Relaxed structures: As4Se2S3

A uniaxial stress strained As4Se2S3 along [100]. Positive strain is tensile. Indices refer to the conventional cell of the ordered crystal (C2/c). The atoms and the rest of the lattice relaxed, so that the only stress is the imposed one.

As4Se2S3 (C2/c), unstable to distortion according to a learned potential, relaxed in rev-vdW-DF2 (VASP):
{"group": "C2/c", "cell": {"a": 9.992, "b": 11.048, "c": 8.719, "beta": 109.66}, "sites": [["As", "8f", 0.1022, 0.073, 0.6536], ["As", "8f", 0.1099, 0.4428, 0.9862], ["S", "4e", 0, 0.3319, 0.75], ["S", "8f", 0.0839, 0.1286, 0.0771], ["Se", "8f", 0.1738, 0.3676, 0.3957]]}

As4Se2S3 (C2/c), -1.2% uniaxial strain along [100], relaxed in r2SCAN+D3(BJ) (VASP):
{"group": "C2/c", "cell": {"a": 9.868, "b": 11.151, "c": 8.773, "beta": 109.16}, "sites": [["As", "8f", 0.1019, 0.0697, 0.6508], ["As", "8f", 0.1075, 0.4441, 0.9827], ["S", "4e", 0, 0.3392, 0.75], ["S", "8f", 0.0799, 0.1262, 0.0751], ["Se", "8f", 0.1767, 0.3712, 0.4001]]}

As4Se2S3 (C2/c), -1.2% uniaxial strain along [100], relaxed in rev-vdW-DF2 (VASP):
{"group": "C2/c", "cell": {"a": 9.872, "b": 11.045, "c": 8.744, "beta": 109.62}, "sites": [["As", "8f", 0.1016, 0.0732, 0.6539], ["As", "8f", 0.1109, 0.443, 0.9857], ["S", "4e", 0, 0.3319, 0.75], ["S", "8f", 0.085, 0.1285, 0.0777], ["Se", "8f", 0.1725, 0.3666, 0.3949]]}

As4Se2S3 (C2/c), -2.4% uniaxial strain along [100], relaxed in r2SCAN+D3(BJ) (VASP):
{"group": "C2/c", "cell": {"a": 9.749, "b": 11.159, "c": 8.795, "beta": 109.18}, "sites": [["As", "8f", 0.1013, 0.0703, 0.6509], ["As", "8f", 0.1085, 0.4445, 0.9824], ["S", "4e", 0, 0.3394, 0.75], ["S", "8f", 0.0812, 0.1257, 0.0763], ["Se", "8f", 0.1753, 0.3701, 0.3994]]}

As4Se2S3 (C2/c), -2.4% uniaxial strain along [100], relaxed in rev-vdW-DF2 (VASP):
{"group": "C2/c", "cell": {"a": 9.752, "b": 11.046, "c": 8.769, "beta": 109.59}, "sites": [["As", "8f", 0.1011, 0.0735, 0.654], ["As", "8f", 0.1119, 0.4431, 0.9853], ["S", "4e", 0, 0.3319, 0.75], ["S", "8f", 0.0861, 0.1284, 0.0784], ["Se", "8f", 0.1714, 0.3658, 0.3949]]}

As4Se2S3 (C2/c), -3.6% uniaxial strain along [100], relaxed in r2SCAN+D3(BJ) (VASP):
{"group": "C2/c", "cell": {"a": 9.629, "b": 11.162, "c": 8.823, "beta": 109.2}, "sites": [["As", "8f", 0.1008, 0.0707, 0.6511], ["As", "8f", 0.1095, 0.4449, 0.9818], ["S", "4e", 0, 0.3395, 0.75], ["S", "8f", 0.0823, 0.1255, 0.0773], ["Se", "8f", 0.1741, 0.3691, 0.3988]]}

As4Se2S3 (C2/c), -3.6% uniaxial strain along [100], relaxed in rev-vdW-DF2 (VASP):
{"group": "C2/c", "cell": {"a": 9.632, "b": 11.041, "c": 8.8, "beta": 109.6}, "sites": [["As", "8f", 0.1007, 0.0738, 0.6541], ["As", "8f", 0.1129, 0.4431, 0.985], ["S", "4e", 0, 0.3317, 0.75], ["S", "8f", 0.087, 0.1284, 0.0792], ["Se", "8f", 0.1704, 0.365, 0.3951]]}

As4Se2S3 (C2/c), -3.6% uniaxial strain along [100], other dimensions held, relaxed in r2SCAN+D3(BJ) (VASP):
{"group": "C2/c", "cell": {"a": 9.629, "b": 11.15, "c": 8.716, "beta": 108.52}, "sites": [["As", "8f", 0.1003, 0.0708, 0.6516], ["As", "8f", 0.1095, 0.4446, 0.9827], ["S", "4e", 0, 0.3388, 0.75], ["S", "8f", 0.0816, 0.1257, 0.0771], ["Se", "8f", 0.1744, 0.3689, 0.3993]]}

As4Se2S3 (C2/c), -3.6% uniaxial strain along [100], other dimensions held, relaxed in rev-vdW-DF2 (VASP):
{"group": "C2/c", "cell": {"a": 9.632, "b": 11.048, "c": 8.683, "beta": 109.01}, "sites": [["As", "8f", 0.1003, 0.0743, 0.6543], ["As", "8f", 0.113, 0.4431, 0.9861], ["S", "4e", 0, 0.3314, 0.75], ["S", "8f", 0.0869, 0.1281, 0.0801], ["Se", "8f", 0.1707, 0.3646, 0.3961]]}
